Relaxed structures: TiGeO4

The amount of N in TiGeO4 was varied, by putting it in place of one O atom (next to 2 Ge and 1 Ti) in cells of 24, 12 and 6 atoms. In each cell the atoms and the lattice relaxed.

N substituting for O (next to 2 Ge and 1 Ti) in TiGeO4 (Cmmm), 6.25% N, spin-polarized, relaxed in r2SCAN (VASP):
{"group": "Imm2", "cell": {"a": 6.403, "b": 11.626, "c": 6.471}, "sites": [["Ge", "4d", 0, 0.1246, 0.9983], ["Ge", "4d", 0, 0.3734, 0.001], ["N", "2b", 0, 0.5, 0.1929], ["O", "2a", 0, 0, 0.1889], ["O", "2a", 0, 0, 0.8092], ["O", "2b", 0, 0.5, 0.8088], ["O", "4d", 0, 0.2471, 0.1901], ["O", "4d", 0, 0.2502, 0.8099], ["O", "8e", 0.1995, 0.1247, 0.5004], ["O", "8e", 0.2001, 0.3747, 0.4988], ["Ti", "2a", 0, 0, 0.4972], ["Ti", "2b", 0, 0.5, 0.513], ["Ti", "4d", 0, 0.2502, 0.4974]]}

N substituting for O (next to 2 Ge and 1 Ti) in TiGeO4 (Cmmm), 6.25% N, spin-polarized, relaxed in PBEsol (VASP):
{"group": "Imm2", "cell": {"a": 6.422, "b": 11.594, "c": 6.468}, "sites": [["Ge", "4d", 0, 0.1246, 0.9983], ["Ge", "4d", 0, 0.3739, 0.0016], ["N", "2b", 0, 0.5, 0.1941], ["O", "2a", 0, 0, 0.1896], ["O", "2a", 0, 0, 0.8084], ["O", "2b", 0, 0.5, 0.8079], ["O", "4d", 0, 0.2469, 0.191], ["O", "4d", 0, 0.2504, 0.8092], ["O", "8e", 0.1985, 0.1246, 0.5006], ["O", "8e", 0.199, 0.3747, 0.4982], ["Ti", "2a", 0, 0, 0.4975], ["Ti", "2b", 0, 0.5, 0.5113], ["Ti", "4d", 0, 0.2502, 0.4978]]}

N substituting for O (next to 2 Ge and 1 Ti) in TiGeO4 (Cmmm), 12.5% N, spin-polarized, relaxed in r2SCAN (VASP):
12
Lattice="3.2609 3.2071 -2.912 3.2609 -3.2071 -2.912 -3.2609 3.2071 -2.912" pbc="T T T"
N 2.012 3.207 -5.824
O 3.265 -1.279 -4.374
Ge 0.006 0 -4.38
O 3.265 1.279 -4.374
O 0.004 1.928 -4.363
O 0.004 4.486 -4.363
O 1.256 0 -2.912
Ti 3.177 0 -2.912
O -2.027 3.207 -2.912
Ti 0.056 3.207 -2.912
O 2.022 3.207 -2.912
Ge 0.006 0 -1.444

N substituting for O (next to 2 Ge and 1 Ti) in TiGeO4 (Cmmm), 12.5% N, spin-polarized, relaxed in PBEsol (VASP):
12
Lattice="3.2555 3.2163 -2.9045 3.2555 -3.2163 -2.9045 -3.2555 3.2163 -2.9045" pbc="T T T"
N 2 3.216 -5.809
O 3.262 -1.276 -4.362
Ge 0.002 0 -4.365
O 3.262 1.276 -4.362
O 0.006 1.94 -4.351
O 0.006 4.492 -4.351
O 1.258 0 -2.904
Ti 3.181 0 -2.904
O -2.02 3.216 -2.904
Ti 0.05 3.216 -2.904
O 2.012 3.216 -2.904
Ge 0.002 0 -1.444

N substituting for O (next to 2 Ge and 1 Ti) in TiGeO4 (Cmmm), 25% N, spin-polarized, relaxed in r2SCAN (VASP):
6
Lattice="0 0 2.9317 3.2947 3.2132 0 -3.2947 3.2132 0" pbc="T T T"
O -2.018 3.213 0
Ti -0.054 3.213 0
N 2.043 3.213 0
O 0.013 1.936 1.466
Ge -3.292 3.213 1.466
O 0.013 4.491 1.466

N substituting for O (next to 2 Ge and 1 Ti) in TiGeO4 (Cmmm), 25% N, spin-polarized, relaxed in PBEsol (VASP):
6
Lattice="0 0 2.9235 3.286 3.2236 0 -3.286 3.2236 0" pbc="T T T"
O -2.009 3.224 0
Ti -0.051 3.224 0
N 2.027 3.224 0
O 0.019 1.949 1.462
Ge 3.281 3.224 1.462
O 0.019 4.498 1.462

N substituting for O (next to 2 Ge and 1 Ti) in TiGeO4 (Cmmm), 25% N, spin-polarized, relaxed in LDA (GPAW):
6
Lattice="0 0 2.9054 3.259 3.1979 0 -3.259 3.1979 0" pbc="T T T"
O -1.992 3.198 0
Ti -0.046 3.198 0
N 2.002 3.198 0
O 0.02 1.93 1.453
Ge 3.255 3.198 1.453
O 0.02 4.465 1.453
